Relaxed structures: BaZrS3

Films of BaZrS3 with (001) faces were cut to different thicknesses. Each has the bulk's composition, and bare surfaces. Indices refer to the conventional cell of the ordered crystal (Pnma). The in-plane lattice was held at the bulk's, and all atoms relaxed.

BaZrS3 (Pnma), relaxed in PBE (GPAW):
{"group": "Pnma", "cell": {"a": 7.158, "b": 10.038, "c": 7.04}, "sites": [["Ba", "4c", 0.0491, 0.25, 0.0109], ["S", "4c", 0.0062, 0.75, 0.4366], ["S", "8d", 0.2117, 0.5333, 0.7883], ["Zr", "4b", 0, 0, 0.5]]}

The (001) surface of BaZrS3 (Pnma), 3.5 Å film, relaxed in PBE (GPAW):
10
Lattice="7.1582 0 0 0 10.0383 0 0 0 15.9795" pbc="T T F"
S 5.012 5.266 6.896
S 5.012 9.792 6.896
Ba 3.777 2.51 7.65
S 6.896 2.51 7.914
Zr 0 0 7.99
Zr 0 5.019 7.99
S 0.262 7.529 8.066
Ba 3.381 7.529 8.33
S 2.146 0.247 9.084
S 2.146 4.772 9.084

The (001) surface of BaZrS3 (Pnma), 7.0 Å film, relaxed in PBE (GPAW):
20
Lattice="7.1582 0 0 0 10.0383 0 0 0 19.4993" pbc="T T F"
S 4.958 0 6.608
S 4.958 5.019 6.608
S 0.232 2.51 7.91
S 0.232 7.529 7.91
Zr 6.814 0 8.048
Zr 6.814 5.019 8.048
Ba 3.813 2.51 8.215
Ba 3.813 7.529 8.215
S 2.078 0 9.356
S 2.078 5.019 9.356
S 5.657 0 10.144
S 5.657 5.019 10.144
Ba 0.234 2.51 11.284
Ba 0.234 7.529 11.284
Zr 3.235 0 11.452
Zr 3.235 5.019 11.452
S 3.811 2.51 11.589
S 3.811 7.529 11.589
S 1.379 0 12.891
S 1.379 5.019 12.891

The (001) surface of BaZrS3 (Pnma), 10.6 Å film, relaxed in PBE (GPAW):
30
Lattice="7.1582 0 0 0 10.0383 0 0 0 23.0192" pbc="T T F"
S 5.039 5.172 6.611
S 5.039 9.885 6.611
S 0.527 7.529 7.62
Ba 3.859 2.51 7.948
S 7.115 2.51 7.871
Zr 6.93 5.13 8.004
Zr 6.93 9.927 8.004
Ba 3.625 7.529 8.286
S 2.146 0.223 9.4
S 2.146 4.796 9.4
S 5.71 5.364 10.095
S 5.71 9.694 10.095
Ba 0.15 2.51 11.037
S 4.034 2.51 11.436
Zr 3.579 0 11.51
Zr 3.579 5.019 11.51
S 3.124 7.529 11.583
Ba 7.008 7.529 11.982
S 1.449 0.344 12.924
S 1.449 4.675 12.924
S 5.012 5.242 13.62
S 5.012 9.815 13.62
Ba 3.533 2.51 14.734
Zr 0.228 0.111 15.015
Zr 0.228 4.908 15.015
S 0.043 7.529 15.148
Ba 3.299 7.529 15.071
S 6.631 2.51 15.399
S 2.119 0.153 16.408
S 2.119 4.866 16.408

The (001) surface of BaZrS3 (Pnma), 14.1 Å film, relaxed in PBE (GPAW):
40
Lattice="7.1582 0 0 0 10.0383 0 0 0 26.539" pbc="T T F"
S 5.041 5.141 6.606
S 5.041 9.916 6.606
S 0.173 2.51 7.721
Zr 6.877 0.02 8.077
Ba 3.923 2.51 8.056
Zr 6.877 4.999 8.077
Ba 3.564 7.529 8.087
S 0.267 7.529 8.151
S 2.143 0.205 9.382
S 2.143 4.814 9.382
S 5.675 0.234 10.142
S 5.675 4.785 10.142
S 3.684 7.529 11.22
Ba 0.367 2.51 11.386
Zr 3.399 5.023 11.497
Ba 6.88 7.529 11.525
Zr 3.399 10.034 11.497
S 3.574 2.51 11.893
S 1.439 5.281 12.961
S 1.439 9.777 12.961
S 5.018 5.281 13.578
S 5.018 9.777 13.578
S 7.154 2.51 14.646
Zr 6.978 5.023 15.042
Ba 3.301 7.529 15.014
Zr 6.978 10.034 15.042
Ba 3.946 2.51 15.153
S 0.105 7.529 15.319
S 2.096 0.234 16.397
S 2.096 4.785 16.397
S 5.722 0.205 17.157
S 5.722 4.814 17.157
S 3.846 7.529 18.388
Zr 3.298 0.02 18.462
Ba 0.344 2.51 18.483
Zr 3.298 4.999 18.462
Ba 7.143 7.529 18.452
S 3.752 2.51 18.818
S 1.462 5.141 19.933
S 1.462 9.916 19.933
